SrCaMgAs2 (Cmc21)

This crystal was built from SrCaMgP2 (Cmc21) by replacing P by As.

How was it computed?
We optimised the atoms and lattice with plane-wave r2SCAN in our DFT code, keeping the symmetry. For comparison we relaxed it with the hybrid HSE06 (our DFT code), PBEsol (our DFT code) and the machine-learned potential PET-OMat-S+D3(BJ).

Computing times, on virtual CPUs of a shared Intel Xeon server
Method | k-points | One run
r2SCAN (our DFT code) | 6×4×6 | 2.2 min on 1 CPU
PBEsol (our DFT code) | 6×4×6 | 78 s on 1 CPU
r2SCAN+D3(BJ)-ATM (our DFT code) | 6×4×6 | 73 s on 1 CPU
mBEEF (VASP) | 6×4×6 | not given
HISS (our DFT code) | 4×3×4 | 2.1 min on 2 CPUs
HSE06 (our DFT code) | 4×3×4 | 2.2 min on 2 CPUs
PET-OMat-S+D3(BJ) | n/a | under 1 s on 1 CPU
One run is the wall time to compute the 10-atom cell from scratch, at fixed geometry with those k-points, plus any analysis of its bands, orbitals and charges, which differs between methods. Semilocal runs correct the energies, forces and stresses of HISS (our DFT code) and HSE06 (our DFT code) for a coarse k-mesh, and a single run's time leaves them out.

The HSE06 k-mesh is coarse, which can put its gap about 0.05 eV off.

What does the calculation predict?
Property | r2SCAN | HSE06 | PBEsol | PET-OMat-S+D3(BJ)
Band gap (eV) | 1.37 | 1.63 | 0.82 | n/a
Formation energy (eV/atom) | −1.304 | −1.227 | −1.101 | −1.109
Volume per atom (Å³) | 26.66 | 26.74 | 25.88 | 25.65
Mean static permittivity | 15.2 | n/a | n/a | n/a
Bulk modulus (GPa) | n/a | n/a | 43 | 45
Harmonic-mean electron mass (m_e) | 0.345 | 0.323 | 0.308 | n/a

In r2SCAN the gap is indirect; the valence edge is mainly As p; the conduction edge is mainly Sr d and Ca d.

What is known of its stability?
At 0 K, r2SCAN finds no imaginary vibration at the zone centre.

Where are the atoms?
The crystal is orthorhombic (Cmc21). Its primitive cell in fractional coordinates:
a, b, c = 4.385, 7.14, 8.792 Å; α, β, γ = 90°, 75.56°, 90°
Mg 0.4046 0.6582 0.1908
Mg 0.5954 0.1582 0.8092
As 0.1691 0.0613 0.6618
As 0.8309 0.5613 0.3382
As 0.442 0.0294 0.116
As 0.558 0.5294 0.884
Ca 0.0291 0.8207 0.9419
Ca 0.9709 0.3207 0.0581
Sr 0.1998 0.507 0.6003
Sr 0.8002 0.007 0.3997